Relaxed structures: MnNi5Ga6

Biaxial strain was applied to MnNi5Ga6 in the (001) plane. Positive strain is tensile. Indices refer to the conventional cell of the ordered crystal (Immm). On the cubic axes of the simpler crystal in which Mn and Ni aren't told apart, (001) is of the type {110}. The atoms and the rest of the lattice relaxed, so that the only stress is the imposed one.

MnNi5Ga6 (Immm), spin-polarized, not the ground state, relaxed in HSE06 (doubtful):
{"group": "Immm", "cell": {"a": 3.997, "b": 6.356, "c": 11.891}, "sites": [["Ga", "4h", 0, 0.2228, 0.5], ["Ga", "8l", 0, 0.2678, 0.1717], ["Mn", "2a", 0, 0, 0], ["Ni", "2d", 0, 0.5, 0], ["Ni", "4i", 0, 0, 0.3218], ["Ni", "4j", 0, 0.5, 0.3453]]}

MnNi5Ga6 (Immm), -2% biaxial strain in the (001) plane, spin-polarized, not the ground state, relaxed in PBEsol:
{"group": "Immm", "cell": {"a": 3.92, "b": 5.815, "c": 12.334}, "sites": [["Ga", "4h", 0, 0.2446, 0.5], ["Ga", "8l", 0, 0.2517, 0.1641], ["Mn", "2a", 0, 0, 0], ["Ni", "2d", 0, 0.5, 0], ["Ni", "4i", 0, 0, 0.3245], ["Ni", "4j", 0, 0.5, 0.33]]}

MnNi5Ga6 (Immm), -2% biaxial strain in the (001) plane, spin-polarized, not the ground state, relaxed in r2SCAN (doubtful):
{"group": "Immm", "cell": {"a": 3.863, "b": 6.246, "c": 11.996}, "sites": [["Ga", "4h", 0, 0.2325, 0.5], ["Ga", "8l", 0, 0.2589, 0.168], ["Mn", "2a", 0, 0, 0], ["Ni", "2d", 0, 0.5, 0], ["Ni", "4i", 0, 0, 0.3241], ["Ni", "4j", 0, 0.5, 0.3378]]}

MnNi5Ga6 (Immm), -2% biaxial strain in the (001) plane, spin-polarized, not the ground state, relaxed in HSE06 (doubtful):
{"group": "Immm", "cell": {"a": 3.918, "b": 6.228, "c": 12.134}, "sites": [["Ga", "4h", 0, 0.2247, 0.5], ["Ga", "8l", 0, 0.2643, 0.1713], ["Mn", "2a", 0, 0, 0], ["Ni", "2d", 0, 0.5, 0], ["Ni", "4i", 0, 0, 0.3234], ["Ni", "4j", 0, 0.5, 0.3438]]}

MnNi5Ga6 (Immm), -1% biaxial strain in the (001) plane, spin-polarized, not the ground state, relaxed in PBEsol:
{"group": "Immm", "cell": {"a": 3.96, "b": 5.875, "c": 12.223}, "sites": [["Ga", "4h", 0, 0.2441, 0.5], ["Ga", "8l", 0, 0.2519, 0.1646], ["Mn", "2a", 0, 0, 0], ["Ni", "2d", 0, 0.5, 0], ["Ni", "4i", 0, 0, 0.3252], ["Ni", "4j", 0, 0.5, 0.3304]]}

MnNi5Ga6 (Immm), -1% biaxial strain in the (001) plane, spin-polarized, not the ground state, relaxed in r2SCAN (doubtful):
{"group": "Immm", "cell": {"a": 3.903, "b": 6.309, "c": 11.875}, "sites": [["Ga", "4h", 0, 0.2315, 0.5], ["Ga", "8l", 0, 0.2599, 0.1683], ["Mn", "2a", 0, 0, 0], ["Ni", "2d", 0, 0.5, 0], ["Ni", "4i", 0, 0, 0.3238], ["Ni", "4j", 0, 0.5, 0.3387]]}

MnNi5Ga6 (Immm), -1% biaxial strain in the (001) plane, spin-polarized, not the ground state, relaxed in HSE06 (doubtful):
{"group": "Immm", "cell": {"a": 3.958, "b": 6.291, "c": 12.012}, "sites": [["Ga", "4h", 0, 0.2238, 0.5], ["Ga", "8l", 0, 0.266, 0.1715], ["Mn", "2a", 0, 0, 0], ["Ni", "2d", 0, 0.5, 0], ["Ni", "4i", 0, 0, 0.3226], ["Ni", "4j", 0, 0.5, 0.3444]]}

MnNi5Ga6 (Immm), +1% biaxial strain in the (001) plane, spin-polarized, not the ground state, relaxed in PBEsol:
{"group": "Immm", "cell": {"a": 4.04, "b": 5.993, "c": 11.993}, "sites": [["Ga", "4h", 0, 0.2423, 0.5], ["Ga", "8l", 0, 0.2534, 0.1654], ["Mn", "2a", 0, 0, 0], ["Ni", "2d", 0, 0.5, 0], ["Ni", "4i", 0, 0, 0.3256], ["Ni", "4j", 0, 0.5, 0.3321]]}

MnNi5Ga6 (Immm), +1% biaxial strain in the (001) plane, spin-polarized, not the ground state, relaxed in r2SCAN (doubtful):
{"group": "Immm", "cell": {"a": 3.982, "b": 6.437, "c": 11.64}, "sites": [["Ga", "4h", 0, 0.2297, 0.5], ["Ga", "8l", 0, 0.2622, 0.1688], ["Mn", "2a", 0, 0, 0], ["Ni", "2d", 0, 0.5, 0], ["Ni", "4i", 0, 0, 0.3229], ["Ni", "4j", 0, 0.5, 0.3401]]}

MnNi5Ga6 (Immm), +1% biaxial strain in the (001) plane, spin-polarized, not the ground state, relaxed in HSE06 (doubtful):
{"group": "Immm", "cell": {"a": 4.038, "b": 6.419, "c": 11.771}, "sites": [["Ga", "4h", 0, 0.2217, 0.5], ["Ga", "8l", 0, 0.2698, 0.172], ["Mn", "2a", 0, 0, 0], ["Ni", "2d", 0, 0.5, 0], ["Ni", "4i", 0, 0, 0.3209], ["Ni", "4j", 0, 0.5, 0.3465]]}

MnNi5Ga6 (Immm), +2% biaxial strain in the (001) plane, spin-polarized, not the ground state, relaxed in PBEsol:
{"group": "Immm", "cell": {"a": 4.08, "b": 6.053, "c": 11.877}, "sites": [["Ga", "4h", 0, 0.2409, 0.5], ["Ga", "8l", 0, 0.2545, 0.1658], ["Mn", "2a", 0, 0, 0], ["Ni", "2d", 0, 0.5, 0], ["Ni", "4i", 0, 0, 0.3255], ["Ni", "4j", 0, 0.5, 0.3334]]}

MnNi5Ga6 (Immm), +2% biaxial strain in the (001) plane, spin-polarized, not the ground state, relaxed in r2SCAN (doubtful):
{"group": "Immm", "cell": {"a": 4.021, "b": 6.501, "c": 11.517}, "sites": [["Ga", "4h", 0, 0.2286, 0.5], ["Ga", "8l", 0, 0.2636, 0.1691], ["Mn", "2a", 0, 0, 0], ["Ni", "2d", 0, 0.5, 0], ["Ni", "4i", 0, 0, 0.322], ["Ni", "4j", 0, 0.5, 0.3413]]}

MnNi5Ga6 (Immm), +2% biaxial strain in the (001) plane, spin-polarized, not the ground state, relaxed in HSE06 (doubtful):
{"group": "Immm", "cell": {"a": 4.078, "b": 6.482, "c": 11.627}, "sites": [["Ga", "4h", 0, 0.2198, 0.5], ["Ga", "8l", 0, 0.2724, 0.1726], ["Mn", "2a", 0, 0, 0], ["Ni", "2d", 0, 0.5, 0], ["Ni", "4i", 0, 0, 0.3195], ["Ni", "4j", 0, 0.5, 0.3487]]}

MnNi5Ga6 (Immm), +2% biaxial strain in the (001) plane, other dimensions held, spin-polarized, not the ground state, relaxed in PBEsol:
{"group": "Immm", "cell": {"a": 4.08, "b": 6.053, "c": 12.109}, "sites": [["Ga", "4h", 0, 0.2409, 0.5], ["Ga", "8l", 0, 0.2542, 0.1654], ["Mn", "2a", 0, 0, 0], ["Ni", "2d", 0, 0.5, 0], ["Ni", "4i", 0, 0, 0.3247], ["Ni", "4j", 0, 0.5, 0.3323]]}

MnNi5Ga6 (Immm), +2% biaxial strain in the (001) plane, other dimensions held, spin-polarized, not the ground state, relaxed in r2SCAN (doubtful):
{"group": "Immm", "cell": {"a": 4.021, "b": 6.501, "c": 11.758}, "sites": [["Ga", "4h", 0, 0.2276, 0.5], ["Ga", "8l", 0, 0.2645, 0.1696], ["Mn", "2a", 0, 0, 0], ["Ni", "2d", 0, 0.5, 0], ["Ni", "4i", 0, 0, 0.3218], ["Ni", "4j", 0, 0.5, 0.3418]]}

MnNi5Ga6 (Immm), +2% biaxial strain in the (001) plane, other dimensions held, spin-polarized, not the ground state, relaxed in HSE06 (doubtful):
{"group": "Immm", "cell": {"a": 4.078, "b": 6.482, "c": 11.892}, "sites": [["Ga", "4h", 0, 0.2204, 0.5], ["Ga", "8l", 0, 0.2711, 0.1725], ["Mn", "2a", 0, 0, 0], ["Ni", "2d", 0, 0.5, 0], ["Ni", "4i", 0, 0, 0.3202], ["Ni", "4j", 0, 0.5, 0.3472]]}
